Relaxed structures: TiW

A uniaxial stress strained TiW along [001]. Positive strain is tensile. Indices refer to the conventional cell of the ordered crystal (Cmmm). On the cubic axes of the simpler crystal in which Ti and W aren't told apart, [001] is of the type <110>. The atoms and the rest of the lattice relaxed, so that the only stress is the imposed one.

TiW (Cmmm), +1.2% uniaxial strain along [001], relaxed in PBE (VASP):
{"group": "Cmmm", "cell": {"a": 3.159, "b": 4.529, "c": 4.541}, "sites": [["Ti", "2a", 0, 0, 0], ["W", "2c", 0, 0.5, 0.5]]}

TiW (Cmmm), +2.4% uniaxial strain along [001], relaxed in PBE (VASP):
{"group": "Cmmm", "cell": {"a": 3.146, "b": 4.517, "c": 4.595}, "sites": [["Ti", "2a", 0, 0, 0], ["W", "2c", 0, 0.5, 0.5]]}

TiW (Cmmm), +3.6% uniaxial strain along [001], relaxed in PBE (VASP):
{"group": "Cmmm", "cell": {"a": 3.132, "b": 4.508, "c": 4.649}, "sites": [["Ti", "2a", 0, 0, 0], ["W", "2c", 0, 0.5, 0.5]]}

TiW (Cmmm), +3.6% uniaxial strain along [001], other dimensions held, relaxed in PBE (VASP):
{"group": "Cmmm", "cell": {"a": 3.173, "b": 4.543, "c": 4.649}, "sites": [["Ti", "2a", 0, 0, 0], ["W", "2c", 0, 0.5, 0.5]]}
